Relaxed structures: H4NF

In H4NF, one N atom in 6 was replaced by C, Si or S. All runs used one cell of 36 atoms, in which the atoms and the lattice relaxed.

H4NF (P63mc), relaxed in WC (SIESTA):
{"group": "P6_3mc", "cell": {"a": 4.397, "c": 7.135}, "sites": [["F", "2b", "1/3", "2/3", 0.0022], ["H", "2b", "1/3", "2/3", 0.7757], ["H", "6c", 0.0677, 0.5338, 0.5755], ["N", "2b", "1/3", "2/3", 0.6254]]}

C substituting for N in H4NF (P63mc), 1 in 6, spin-polarized, relaxed in LDA (our DFT code):
{"group": "P31m", "cell": {"a": 7.778, "c": 6.937}, "sites": [["C", "1a", 0, 0, 0.6137], ["F", "1a", 0, 0, 0.9831], ["F", "2b", "1/3", "2/3", 0.0084], ["F", "3c", 0, 0.6317, 0.4919], ["H", "1a", 0, 0, 0.8315], ["H", "2b", "1/3", "2/3", 0.7721], ["H", "3c", 0, 0.6446, 0.28], ["H", "3c", 0, 0.7732, 0.0762], ["H", "3c", 0, 0.8589, 0.5934], ["H", "6d", 0.1304, 0.6506, 0.0727], ["H", "6d", 0.1978, 0.6519, 0.5694], ["N", "2b", "1/3", "2/3", 0.6206], ["N", "3c", 0, 0.6474, 0.1237]]}

C substituting for N in H4NF (P63mc), 1 in 6, spin-polarized, relaxed in WC (SIESTA):
{"group": "P31m", "cell": {"a": 7.913, "c": 7.032}, "sites": [["C", "1a", 0, 0, 0.6151], ["F", "1a", 0, 0, 0.9832], ["F", "2b", "1/3", "2/3", 0.0074], ["F", "3c", 0, 0.6281, 0.4916], ["H", "1a", 0, 0, 0.8307], ["H", "2b", "1/3", "2/3", 0.7709], ["H", "3c", 0, 0.6398, 0.2812], ["H", "3c", 0, 0.7685, 0.078], ["H", "3c", 0, 0.8583, 0.5929], ["H", "6d", 0.1299, 0.6473, 0.073], ["H", "6d", 0.1976, 0.6497, 0.5684], ["N", "2b", "1/3", "2/3", 0.6195], ["N", "3c", 0, 0.6431, 0.1249]]}

Si substituting for N in H4NF (P63mc), 1 in 6, spin-polarized, relaxed in LDA (our DFT code):
{"group": "P31m", "cell": {"a": 7.632, "c": 7.448}, "sites": [["F", "1a", 0, 0, 0.9006], ["F", "2b", "1/3", "2/3", 0.0061], ["F", "3c", 0, 0.6127, 0.5173], ["H", "1a", 0, 0, 0.1945], ["H", "2b", "1/3", "2/3", 0.2145], ["H", "3c", 0, 0.6349, 0.7395], ["H", "3c", 0, 0.7982, 0.8965], ["H", "3c", 0, 0.8051, 0.4721], ["H", "6d", 0.131, 0.6662, 0.9338], ["H", "6d", 0.1954, 0.644, 0.41], ["N", "2b", "1/3", "2/3", 0.3576], ["N", "3c", 0, 0.6587, 0.8781], ["Si", "1a", 0, 0, 0.3965]]}

Si substituting for N in H4NF (P63mc), 1 in 6, spin-polarized, relaxed in WC (SIESTA):
{"group": "P31m", "cell": {"a": 7.739, "c": 7.568}, "sites": [["F", "1a", 0, 0, 0.1], ["F", "2b", "1/3", "2/3", 0.9935], ["F", "3c", 0, 0.6098, 0.4827], ["H", "1a", 0, 0, 0.803], ["H", "2b", "1/3", "2/3", 0.7849], ["H", "3c", 0, 0.6338, 0.2603], ["H", "3c", 0, 0.7984, 0.105], ["H", "3c", 0, 0.807, 0.5281], ["H", "6d", 0.1308, 0.6665, 0.0663], ["H", "6d", 0.1952, 0.643, 0.5898], ["N", "2b", "1/3", "2/3", 0.6424], ["N", "3c", 0, 0.6589, 0.1223], ["Si", "1a", 0, 0, 0.6021]]}

S substituting for N in H4NF (P63mc), 1 in 6, spin-polarized, relaxed in LDA (our DFT code):
36
Lattice="-0.019 -0.0054 -7.3475 -6.7279 3.9149 -0.0148 6.7016 3.8692 0.0207" pbc="T T T"
F -0.034 2.567 -7.338
F 2.173 6.482 -7.331
H 4.409 2.554 -6.291
H 0.029 2.549 -5.765
H -4.514 2.676 -5.78
N 0.038 2.552 -4.697
N -4.508 2.683 -4.712
S 4.479 2.595 -4.569
H -3.65 2.205 -4.357
H 0.882 2.034 -4.32
H -0.828 2.092 -4.335
H 0.054 3.534 -4.343
H -4.534 3.673 -4.335
H 1.362 6.033 -4.33
H 3.274 1.899 -4.076
H 4.416 4.17 -3.975
H -0.918 5.669 -3.987
F 2.132 1.238 -3.664
F -2.279 1.356 -3.652
F -0.001 5.146 -3.643
H 2.077 1.202 -1.996
H -2.27 1.446 -1.875
H 0.087 5.095 -1.867
N 2.085 1.206 -0.941
N -2.271 1.439 -0.831
N 0.082 5.098 -0.822
H 1.234 1.724 -0.572
H 2.944 1.701 -0.619
H -4.62 4.124 -0.588
H -3.15 1.931 -0.479
H -1.386 1.916 -0.475
H 0.069 4.092 -0.469
H 4.422 4.313 -0.496
H -0.783 5.589 -0.507
H 0.938 5.627 -0.468
F 4.429 2.559 -0.027
